Computed properties of Ti5Mn3In (Imm2)

This crystal was modelled from Ti8In (I4/mmm) by replacing 37.5% of the Ti by Mn in an ordered pattern.

Structure relaxed by PBEsol in the program VASP. Also run on that structure: r2SCAN (GPAW). Relaxed separately: the machine-learned potential MACE-MPA-0.

Computing times, on virtual CPUs of a shared Intel Xeon server
Method | k-points | One run
PBEsol (VASP) | 8×8×8 | not given
r2SCAN (GPAW) | 8×8×8 | 18 min on 8 CPUs
MACE-MPA-0 | n/a | under 1 s on 1 CPU
One run is the wall time to compute the 9-atom cell from scratch, at fixed geometry with those k-points, plus any analysis of its bands, orbitals and charges, which differs between methods.

The cell's proportions changed by 39% as it relaxed. The properties listed below are for a state with no moment on Mn. The formation energy's elemental references include antiferromagnetic fcc Mn. The density of states is a broadened average over interpolated bands, and can be 20% or more from the value at the Fermi level itself.

The crystal is orthorhombic (Imm2). Its primitive cell in POSCAR format:
Ti5Mn3In
1.0
-4.7724 4.5042 1.5189
4.7724 -4.5042 1.5189
4.7724 4.5042 -1.5189
Mn Ti In
3 5 1
Direct
0.3255 0.3161 0.6416
0.6745 0.3161 0.9906
0 0.3517 0.3517
0.6689 0.6918 0.3607
0.3311 0.6918 0.0228
0 0.6789 0.6789
0.3352 0.9844 0.3196
0.6648 0.9844 0.6491
0 0.985 0.985

Formation energy (eV/atom): PBEsol gives −0.174, MACE-MPA-0 gives −0.172
Volume per atom (Å³): PBEsol gives 14.51, MACE-MPA-0 gives 15.03
Bulk modulus (GPa): MACE-MPA-0 gives 111
Density of states within 0.4 eV of E_F (states/eV per atom): PBEsol gives 1.02, r2SCAN gives 0.86

It has no band gap in PBEsol, and the states at the Fermi level are mainly Ti d and Mn d.

At 0 K, MACE-MPA-0 finds no imaginary vibration in a supercell of 72 atoms.